Relaxed structures: Cu2Ti3O8

In Cu2Ti3O8, every Cu atom was replaced by Cr, Fe, Co or Ni. Each began in the structure of Cu2Ti3O8, and the atoms and the lattice relaxed within its symmetry.

Cu2Ti3O8 (C2/m), spin-polarized, relaxed in PBEsol (VASP):
{"group": "C2/m", "cell": {"a": 9.568, "b": 5.787, "c": 5.107, "beta": 99.37}, "sites": [["Cu", "4i", 0.2209, 0.5, 0.0529], ["O", "4i", 0.0997, 0, 0.3535], ["O", "4i", 0.1052, 0.5, 0.3768], ["O", "8j", 0.1223, 0.233, 0.8611], ["Ti", "2a", 0, 0, 0], ["Ti", "4h", 0, 0.2626, 0.5]]}

Cr2Ti3O8 (C2/m), spin-polarized, relaxed in PBEsol (VASP):
{"group": "C2/m", "cell": {"a": 9.148, "b": 5.855, "c": 4.905, "beta": 90.21}, "sites": [["Cr", "4i", 0.2299, 0.5, 0.9981], ["O", "4i", 0.1046, 0.5, 0.6827], ["O", "4i", 0.1179, 0, 0.671], ["O", "8j", 0.1332, 0.2334, 0.1671], ["Ti", "2a", 0, 0, 0], ["Ti", "4h", 0, 0.2605, 0.5]]}

Fe2Ti3O8 (C2/m), spin-polarized, relaxed in PBEsol (VASP):
{"group": "C2/m", "cell": {"a": 9.331, "b": 5.852, "c": 5.041, "beta": 93.7}, "sites": [["Fe", "4i", 0.2125, 0.5, 0.0328], ["O", "4i", 0.1067, 0, 0.3406], ["O", "4i", 0.109, 0.5, 0.3559], ["O", "8j", 0.1225, 0.2338, 0.8405], ["Ti", "2a", 0, 0, 0], ["Ti", "4h", 0, 0.2578, 0.5]]}

Co2Ti3O8 (C2/m), spin-polarized, relaxed in PBEsol (VASP):
{"group": "C2/m", "cell": {"a": 9.249, "b": 5.829, "c": 5.001, "beta": 92.62}, "sites": [["Co", "4i", 0.2158, 0.5, 0.0169], ["O", "4i", 0.1076, 0.5, 0.3477], ["O", "4i", 0.1086, 0, 0.3356], ["O", "8j", 0.1234, 0.2336, 0.8382], ["Ti", "2a", 0, 0, 0], ["Ti", "4h", 0, 0.2607, 0.5]]}

Ni2Ti3O8 (C2/m), spin-polarized, relaxed in PBEsol (VASP):
{"group": "C2/m", "cell": {"a": 9.15, "b": 5.873, "c": 4.973, "beta": 92.76}, "sites": [["Ni", "4i", 0.2181, 0.5, 0.0211], ["O", "4i", 0.1075, 0.5, 0.3471], ["O", "4i", 0.1098, 0, 0.3365], ["O", "8j", 0.1245, 0.2324, 0.8391], ["Ti", "2a", 0, 0, 0], ["Ti", "4h", 0, 0.2616, 0.5]]}

Cr2Ti3O8 (C2/m), held on the lattice of Cu2Ti3O8, spin-polarized, relaxed in r2SCAN (VASP):
{"group": "C2/m", "cell": {"a": 9.66, "b": 5.807, "c": 5.122, "beta": 99.66}, "sites": [["Cr", "4i", 0.2187, 0.5, 0.0643], ["O", "4i", 0.1009, 0, 0.3555], ["O", "4i", 0.1045, 0.5, 0.3701], ["O", "8j", 0.1227, 0.2319, 0.8576], ["Ti", "2a", 0, 0, 0], ["Ti", "4h", 0, 0.2616, 0.5]]}

Cr2Ti3O8 (C2/m), held on the lattice of Cu2Ti3O8, spin-polarized, relaxed in PBEsol (VASP):
{"group": "C2/m", "cell": {"a": 9.569, "b": 5.787, "c": 5.107, "beta": 99.37}, "sites": [["Cr", "4i", 0.2182, 0.5, 0.0636], ["O", "4i", 0.1023, 0.5, 0.3539], ["O", "4i", 0.1024, 0, 0.3553], ["O", "8j", 0.1264, 0.2315, 0.8569], ["Ti", "2a", 0, 0, 0], ["Ti", "4h", 0, 0.2606, 0.5]]}
